Crystal record: Pb5S3Se2 (Immm)

The starting structure is that of PbS (Fm-3m), with 2/5 of the S replaced by Se in one ordered arrangement.

PBEsol: plane-wave DFT (our DFT code), gave the structure
HSE06: hybrid DFT (our DFT code), at the PBEsol geometry
MACE-MPA-0: machine-learned potential, relaxed for itself
r2SCAN: meta-GGA DFT (GPAW), at the PBEsol geometry

Computing times, on virtual CPUs of a shared AMD EPYC server
Method | k-points | One run
PBEsol (our DFT code) | 7×7×7 | 1.7 min on 1 CPU
r2SCAN (GPAW) | 7×7×7 | not given
B1WC (VASP) | 4×4×4 | not given
HSE06 (our DFT code) | 7×7×7 | 1.8 min on 16 CPUs
MACE-MPA-0 | n/a | under 1 s on 1 CPU
One run is the wall time to compute the 10-atom cell from scratch, at fixed geometry with those k-points, plus any analysis of its bands, orbitals and charges, which differs between methods.

Spin-orbit coupling is left out of the properties listed below, though the crystal holds Pb. The formation energy's elemental references include the S8 molecule.

Property | Method and value
Band gap (eV) | PBEsol gives 0.17, HSE06 gives 0.67, r2SCAN gives 0.49
Formation energy (eV/atom) | PBEsol gives −0.549, MACE-MPA-0 gives −0.554
Volume per atom (Å³) | PBEsol gives 26.78, MACE-MPA-0 gives 28.47
Bulk modulus (GPa) | PBEsol gives 57, MACE-MPA-0 gives 47
Shear modulus (GPa) | PBEsol gives 32, MACE-MPA-0 gives 23
Debye temperature from elasticity (K) | PBEsol gives 220, MACE-MPA-0 gives 191

The PBEsol gap is so narrow that the bands may be crossed or inverted.

The polar vibrations of monochalcogenides of Ge, Sn or Pb are sensitive to the pseudopotential, the basis and, with a narrow gap or none, the k-mesh. Under one functional, two programs can differ on them by tens of cm⁻¹, and even on whether the cell is stable, so a difference between methods needn't come from the functional. At 0 K, PBEsol finds no imaginary vibration at the zone centre, though MACE-MPA-0 finds it unstable, with imaginary vibration at the zone centre (down to 28i cm⁻¹).

The crystal is orthorhombic (Immm). Its primitive cell in extended XYZ format, in Å:
10
Lattice="-4.2265 0 0 0 5.9906 0 2.1132 -2.9953 -10.5777" pbc="T T T"
S -2.113 0 -8.509
S 0 2.995 -2.069
S -2.113 0 0
Se 0 2.995 -6.343
Se -2.113 0 -4.234
Pb 0 0 -2.053
Pb -2.113 2.995 0
Pb -2.113 2.995 -8.525
Pb 0 0 -6.441
Pb -2.113 2.995 -4.137